Relaxed structures: PbCdSTe

In PbCdSTe, every Cd atom was replaced by Be, Zn or Hg. Each began in the structure of PbCdSTe, and the atoms and the lattice relaxed within its symmetry.

PbCdSTe (I-4m2), unstable to distortion according to a learned potential, relaxed in PBEsol:
{"group": "I-4m2", "cell": {"a": 6.033, "c": 11.748}, "sites": [["Cd", "2b", 0, 0, 0.5], ["Cd", "2c", 0, 0.5, 0.25], ["Pb", "2a", 0, 0, 0], ["Pb", "2d", 0, 0.5, 0.75], ["S", "4f", 0, 0.5, 0.009], ["Te", "4e", 0, 0, 0.2642]]}

PbCdSTe (I-4m2), unstable to distortion according to a learned potential, relaxed in HSE06:
{"group": "I-4m2", "cell": {"a": 6.133, "c": 11.799}, "sites": [["Cd", "2b", 0, 0, 0.5], ["Cd", "2c", 0, 0.5, 0.25], ["Pb", "2a", 0, 0, 0], ["Pb", "2d", 0, 0.5, 0.75], ["S", "4f", 0, 0.5, 0.012], ["Te", "4e", 0, 0, 0.2647]]}

PbBeSTe (I-4m2), unstable to distortion according to a learned potential, relaxed in PBEsol:
{"group": "I-4m2", "cell": {"a": 6.002, "c": 10.597}, "sites": [["Be", "2b", 0, 0, 0.5], ["Be", "2c", 0, 0.5, 0.25], ["Pb", "2a", 0, 0, 0], ["Pb", "2d", 0, 0.5, 0.75], ["S", "4f", 0, 0.5, 0.043], ["Te", "4e", 0, 0, 0.2833]]}

PbBeSTe (I-4m2), unstable to distortion according to a learned potential, relaxed in HSE06:
{"group": "I-4m2", "cell": {"a": 6.142, "c": 10.561}, "sites": [["Be", "2b", 0, 0, 0.5], ["Be", "2c", 0, 0.5, 0.25], ["Pb", "2a", 0, 0, 0], ["Pb", "2d", 0, 0.5, 0.75], ["S", "4f", 0, 0.5, 0.0465], ["Te", "4e", 0, 0, 0.2843]]}

PbZnSTe (I-4m2), unstable to distortion according to a learned potential, relaxed in PBEsol:
{"group": "I-4m2", "cell": {"a": 5.992, "c": 11.165}, "sites": [["Pb", "2a", 0, 0, 0], ["Pb", "2d", 0, 0.5, 0.75], ["S", "4f", 0, 0.5, 0.0244], ["Te", "4e", 0, 0, 0.2731], ["Zn", "2b", 0, 0, 0.5], ["Zn", "2c", 0, 0.5, 0.25]]}

PbZnSTe (I-4m2), unstable to distortion according to a learned potential, relaxed in HSE06:
{"group": "I-4m2", "cell": {"a": 6.121, "c": 11.189}, "sites": [["Pb", "2a", 0, 0, 0], ["Pb", "2d", 0, 0.5, 0.75], ["S", "4f", 0, 0.5, 0.0275], ["Te", "4e", 0, 0, 0.2734], ["Zn", "2b", 0, 0, 0.5], ["Zn", "2c", 0, 0.5, 0.25]]}

PbHgSTe (I-4m2), unstable to distortion according to a learned potential, relaxed in PBEsol:
{"group": "I-4m2", "cell": {"a": 6.014, "c": 11.856}, "sites": [["Hg", "2b", 0, 0, 0.5], ["Hg", "2c", 0, 0.5, 0.25], ["Pb", "2a", 0, 0, 0], ["Pb", "2d", 0, 0.5, 0.75], ["S", "4f", 0, 0.5, 0.5025], ["Te", "4e", 0, 0, 0.2643]]}

PbHgSTe (I-4m2), unstable to distortion according to a learned potential, relaxed in HSE06:
{"group": "I-4m2", "cell": {"a": 6.118, "c": 11.852}, "sites": [["Hg", "2b", 0, 0, 0.5], ["Hg", "2c", 0, 0.5, 0.25], ["Pb", "2a", 0, 0, 0], ["Pb", "2d", 0, 0.5, 0.75], ["S", "4f", 0, 0.5, 0.0011], ["Te", "4e", 0, 0, 0.2658]]}

PbZnSTe (I-4m2), held on the lattice of PbCdSTe, relaxed in r2SCAN:
{"group": "I-4m2", "cell": {"a": 6.134, "c": 11.829}, "sites": [["Pb", "2a", 0, 0, 0], ["Pb", "2d", 0, 0.5, 0.75], ["S", "4f", 0, 0.5, 0.0298], ["Te", "4e", 0, 0, 0.2773], ["Zn", "2b", 0, 0, 0.5], ["Zn", "2c", 0, 0.5, 0.25]]}

PbZnSTe (I-4m2), held on the lattice of PbCdSTe, relaxed in PBEsol:
{"group": "I-4m2", "cell": {"a": 6.033, "c": 11.748}, "sites": [["Pb", "2a", 0, 0, 0], ["Pb", "2d", 0, 0.5, 0.75], ["S", "4f", 0, 0.5, 0.0242], ["Te", "4e", 0, 0, 0.2759], ["Zn", "2b", 0, 0, 0.5], ["Zn", "2c", 0, 0.5, 0.25]]}

PbZnSTe (I-4m2), held on the lattice of PbCdSTe, relaxed in HSE06:
{"group": "I-4m2", "cell": {"a": 6.133, "c": 11.799}, "sites": [["Pb", "2a", 0, 0, 0], ["Pb", "2d", 0, 0.5, 0.75], ["S", "4f", 0, 0.5, 0.0299], ["Te", "4e", 0, 0, 0.2766], ["Zn", "2b", 0, 0, 0.5], ["Zn", "2c", 0, 0.5, 0.25]]}
